Crystal record: Rb4MnGe2O7 (P-1)

The starting structure is that of Cs4CuSi2O7 (P-1), with Cu replaced by Mn, Si replaced by Ge, and Cs replaced by Rb.

Method
VASP relaxed the atoms and the lattice in PBE+U, with PBE PAW potentials (O, Mn_pv, Ge_d, Rb_sv), a 520 eV cutoff, Gaussian smearing of 0.05 eV, U = 3.9 eV on Mn d and 4×4×4 k-points along the computed cell's own vectors. r2SCAN was run once at that geometry, with no U, from the same starting spins. The spins are collinear and spin–orbit coupling is left out, so no moment has an orbital part. An atom's moment is the part within a sphere round it, so the atoms' moments needn't add up to the cell's. In a test, such moments on V to Ni lay typically 0.2 to 0.4 μB from measured ordered moments. In a test, a search of spin orders like the one below ended with antiparallel spins for three in four known antiferromagnets, and with parallel ones for seven in eight ferromagnets.

Computing times, on virtual CPUs of a shared server
Method | k-points | Work | Runs | Total CPU time
PBE+U (VASP) | 4×4×4 | 1 cell of 14 atoms, relaxed | 6 | 5.8 h
r2SCAN (VASP) | 4×4×4 | 1 cell of 14 atoms, fixed geometry | 1 | 70 min
A total includes any relaxation, mostly from another method's geometry, and further runs for band edges, spin states, other properties or references, whose cells and meshes can differ.

The PBE+U formation energy is against the pure elements, each relaxed by the same method but with no U on Mn. It includes the fitted corrections of Wang et al. (2021) that the Materials Project uses: −0.687 eV for each O and −1.668 eV for each Mn. In a test on known compounds, such values lay typically 0.05 eV per atom from measured enthalpies, and over 0.18 in one case of ten. It doesn't show whether the crystal is stable against other compounds.

Results
Property | Method and value
Net spin moment of the 14-atom cell | PBE+U gives 5.00 μB, r2SCAN gives 5.00 μB
Formation energy | PBE+U gives −2.019 eV/atom
Volume | PBE+U gives 21.09 Å³ per atom

In PBE+U the state given has parallel spins, and a gap at the computed k-points. Its spins started with sizes of 5 μB on Mn. The crystal was first relaxed from a start with parallel spins, and two other patterns of signs were then tried at that geometry. The first state is the one given. The nearest other had antiparallel spins that cancel, and lay within 1 meV per atom of Mn of it, above or below. So small a difference leaves the true order open. The relaxation kept the symmetry of the atoms and their starting spins. Any distortions of under 0.02 Å were then averaged out.

Structure
The crystal is triclinic (P-1). Its 14-atom cell in POSCAR format:
Rb4MnGe2O7
1.0
6.5963 0.2742 -0.2268
-2.208 6.8365 -0.1922
-2.9764 -3.4847 6.6941
O Mn Ge Rb
7 1 2 4
Direct
0.7483 0.9895 0.2272
0.9813 0.5933 0.7619
0.2517 0.0105 0.7728
0.2594 0.1747 0.4442
0.7406 0.8253 0.5558
0.0187 0.4067 0.2381
0 0 0
0 0 0.5
0.9956 0.8428 0.773
0.0044 0.1572 0.227
0.2961 0.7638 0.2131
0.7039 0.2362 0.7869
0.5906 0.3449 0.2815
0.4094 0.6551 0.7185

Spin moments in μB, in the same order of atoms:
PBE+U: 0.02 0.00 0.02 0.02 0.02 0.00 0.00 4.57 0.00 0.00 0.00 0.00 0.00 0.00
r2SCAN: 0.04 0.00 0.04 0.04 0.04 0.00 0.00 4.47 0.00 0.00 0.00 0.00 0.00 0.00